Relaxed structures: AlZn3

Biaxial strain was applied to AlZn3 in the (0001) plane. Positive strain is tensile. Indices refer to the conventional cell of the ordered crystal (R-3m). On the cubic axes of the simpler crystal in which Al and Zn aren't told apart, (0001) is of the type {111}. The atoms and the rest of the lattice relaxed, so that the only stress is the imposed one.

AlZn3 (R-3m), relaxed in PBEsol (our DFT code):
{"group": "R-3m", "cell": {"a": 5.572, "c": 6.585}, "sites": [["Al", "3a", 0, 0, 0], ["Zn", "9e", 0, 0.5, 0]]}

AlZn3 (R-3m), relaxed in r2SCAN-L (VASP):
{"group": "R-3m", "cell": {"a": 5.621, "c": 6.623}, "sites": [["Al", "3a", 0, 0, 0], ["Zn", "9e", 0, 0.5, 0]]}

AlZn3 (R-3m), -3% biaxial strain in the (0001) plane, relaxed in r2SCAN (our DFT code) (doubtful: the k-mesh, or the interpolation on it, may be too coarse):
{"group": "R-3m", "cell": {"a": 5.416, "c": 7.008}, "sites": [["Al", "3a", 0, 0, 0], ["Zn", "9e", 0, 0.5, 0]]}

AlZn3 (R-3m), -3% biaxial strain in the (0001) plane, relaxed in PBEsol (our DFT code) (doubtful: the k-mesh, or the interpolation on it, may be too coarse):
{"group": "R-3m", "cell": {"a": 5.403, "c": 6.964}, "sites": [["Al", "3a", 0, 0, 0], ["Zn", "9e", 0, 0.5, 0]]}

AlZn3 (R-3m), -3% biaxial strain in the (0001) plane, relaxed in r2SCAN-L (VASP) (doubtful: the k-mesh, or the interpolation on it, may be too coarse):
{"group": "R-3m", "cell": {"a": 5.452, "c": 7.038}, "sites": [["Al", "3a", 0, 0, 0], ["Zn", "9e", 0, 0.5, 0]]}

AlZn3 (R-3m), -3% biaxial strain in the (0001) plane, relaxed in HSE06 (our DFT code) (doubtful: it relaxed to a cell whose proportions differ from the given one's by over 8%):
{"group": "R-3m", "cell": {"a": 5.678, "c": 6.592}, "sites": [["Al", "3a", 0, 0, 0], ["Zn", "9e", 0, 0.5, 0]]}

AlZn3 (R-3m), -1.5% biaxial strain in the (0001) plane, relaxed in r2SCAN (our DFT code) (doubtful: the k-mesh, or the interpolation on it, may be too coarse):
{"group": "R-3m", "cell": {"a": 5.5, "c": 6.797}, "sites": [["Al", "3a", 0, 0, 0], ["Zn", "9e", 0, 0.5, 0]]}

AlZn3 (R-3m), -1.5% biaxial strain in the (0001) plane, relaxed in PBEsol (our DFT code) (doubtful: the k-mesh, or the interpolation on it, may be too coarse):
{"group": "R-3m", "cell": {"a": 5.486, "c": 6.775}, "sites": [["Al", "3a", 0, 0, 0], ["Zn", "9e", 0, 0.5, 0]]}

AlZn3 (R-3m), -1.5% biaxial strain in the (0001) plane, relaxed in r2SCAN-L (VASP) (doubtful: the k-mesh, or the interpolation on it, may be too coarse):
{"group": "R-3m", "cell": {"a": 5.536, "c": 6.825}, "sites": [["Al", "3a", 0, 0, 0], ["Zn", "9e", 0, 0.5, 0]]}

AlZn3 (R-3m), -1.5% biaxial strain in the (0001) plane, relaxed in HSE06 (our DFT code) (doubtful: it relaxed to a cell whose proportions differ from the given one's by over 8%):
{"group": "R-3m", "cell": {"a": 5.766, "c": 6.566}, "sites": [["Al", "3a", 0, 0, 0], ["Zn", "9e", 0, 0.5, 0]]}

AlZn3 (R-3m), +1.5% biaxial strain in the (0001) plane, relaxed in r2SCAN (our DFT code) (doubtful: the k-mesh, or the interpolation on it, may be too coarse):
{"group": "R-3m", "cell": {"a": 5.668, "c": 6.506}, "sites": [["Al", "3a", 0, 0, 0], ["Zn", "9e", 0, 0.5, 0]]}

AlZn3 (R-3m), +1.5% biaxial strain in the (0001) plane, relaxed in PBEsol (our DFT code) (doubtful: the k-mesh, or the interpolation on it, may be too coarse):
{"group": "R-3m", "cell": {"a": 5.653, "c": 6.494}, "sites": [["Al", "3a", 0, 0, 0], ["Zn", "9e", 0, 0.5, 0]]}

AlZn3 (R-3m), +1.5% biaxial strain in the (0001) plane, relaxed in r2SCAN-L (VASP) (doubtful: the k-mesh, or the interpolation on it, may be too coarse):
{"group": "R-3m", "cell": {"a": 5.705, "c": 6.485}, "sites": [["Al", "3a", 0, 0, 0], ["Zn", "9e", 0, 0.5, 0]]}

AlZn3 (R-3m), +1.5% biaxial strain in the (0001) plane, relaxed in HSE06 (our DFT code) (doubtful: differences from other cells or methods may come from unequal k-meshes, smearings or other settings):
{"group": "R-3m", "cell": {"a": 5.941, "c": 6.334}, "sites": [["Al", "3a", 0, 0, 0], ["Zn", "9e", 0, 0.5, 0]]}

AlZn3 (R-3m), +3% biaxial strain in the (0001) plane, relaxed in r2SCAN (our DFT code) (doubtful: the k-mesh, or the interpolation on it, may be too coarse):
{"group": "R-3m", "cell": {"a": 5.751, "c": 6.356}, "sites": [["Al", "3a", 0, 0, 0], ["Zn", "9e", 0, 0.5, 0]]}

AlZn3 (R-3m), +3% biaxial strain in the (0001) plane, relaxed in PBEsol (our DFT code) (doubtful: the k-mesh, or the interpolation on it, may be too coarse):
{"group": "R-3m", "cell": {"a": 5.737, "c": 6.33}, "sites": [["Al", "3a", 0, 0, 0], ["Zn", "9e", 0, 0.5, 0]]}

AlZn3 (R-3m), +3% biaxial strain in the (0001) plane, relaxed in r2SCAN-L (VASP) (doubtful: the k-mesh, or the interpolation on it, may be too coarse):
{"group": "R-3m", "cell": {"a": 5.789, "c": 6.306}, "sites": [["Al", "3a", 0, 0, 0], ["Zn", "9e", 0, 0.5, 0]]}

AlZn3 (R-3m), +3% biaxial strain in the (0001) plane, relaxed in HSE06 (our DFT code) (doubtful: differences from other cells or methods may come from unequal k-meshes, smearings or other settings):
{"group": "R-3m", "cell": {"a": 6.029, "c": 6.298}, "sites": [["Al", "3a", 0, 0, 0], ["Zn", "9e", 0, 0.5, 0]]}

AlZn3 (R-3m), +3% biaxial strain in the (0001) plane, other dimensions held, relaxed in r2SCAN (our DFT code):
{"group": "R-3m", "cell": {"a": 5.751, "c": 6.609}, "sites": [["Al", "3a", 0, 0, 0], ["Zn", "9e", 0, 0.5, 0]]}

AlZn3 (R-3m), +3% biaxial strain in the (0001) plane, other dimensions held, relaxed in PBEsol (our DFT code):
{"group": "R-3m", "cell": {"a": 5.737, "c": 6.59}, "sites": [["Al", "3a", 0, 0, 0], ["Zn", "9e", 0, 0.5, 0]]}

AlZn3 (R-3m), +3% biaxial strain in the (0001) plane, other dimensions held, relaxed in r2SCAN-L (VASP):
{"group": "R-3m", "cell": {"a": 5.789, "c": 6.622}, "sites": [["Al", "3a", 0, 0, 0], ["Zn", "9e", 0, 0.5, 0]]}

AlZn3 (R-3m), +3% biaxial strain in the (0001) plane, other dimensions held, relaxed in HSE06 (our DFT code) (doubtful: it relaxed to a cell whose proportions differ from the given one's by over 8%):
{"group": "R-3m", "cell": {"a": 6.029, "c": 6.367}, "sites": [["Al", "3a", 0, 0, 0], ["Zn", "9e", 0, 0.5, 0]]}
